Computed properties of Zr6AgGa2 (P-62m)

This crystal was modelled from Zr6CoGa2 (P-62m) by replacing Co by Ag.

We optimised the atoms and lattice with plane-wave PBE in VASP, keeping the symmetry. We then ran r2SCAN+rVV10 (VASP) on the result. For comparison we relaxed it with the machine-learned potential SevenNet-0.

Computing times, on virtual CPUs of a shared server
Method | k-points | One run
PBE (VASP) | 5×5×10 | 4 min on 1 CPU
r2SCAN+rVV10 (VASP) | 5×5×10 | 7.4 min on 6 CPUs
SevenNet-0 | n/a | under 1 s on 1 CPU
One run is the wall time to compute the 9-atom cell from scratch, at fixed geometry with those k-points, plus any analysis of its bands, orbitals and charges, which differs between methods.

The density of states is a broadened average over interpolated bands, and can be 20% or more from the value at the Fermi level itself.

The crystal is hexagonal, P-62m (No. 189), with a = 7.976 Å, c = 3.439 Å. Its sites are Ag 1b (0, 0, 1/2); Ga 2c (1/3, 2/3, 0); Zr 3f (0, 0.2777, 0), 3g (0, 0.5985, 1/2).

Property | Method and value
Formation energy (eV/atom) | PBE gives −0.265, SevenNet-0 gives −0.243
Volume per atom (Å³) | PBE gives 21.05, SevenNet-0 gives 21.21
Bulk modulus (GPa) | SevenNet-0 gives 101
Density of states at E_F (states/eV per atom) | PBE gives 1.06, r2SCAN+rVV10 gives 0.93
Highest phonon at Γ (cm⁻¹) | SevenNet-0 gives 171

It has no band gap in PBE, and the states at the Fermi level are mainly Zr d. Local-orbital PBEsol in the program SIESTA disagrees on the highest TO phonon at Γ, giving 228 cm⁻¹.

At 0 K, local-orbital PBEsol in the program SIESTA finds no imaginary vibration at the zone centre, though SevenNet-0 finds it unstable, with imaginary vibration in a supercell of 36 atoms (down to 73i cm⁻¹).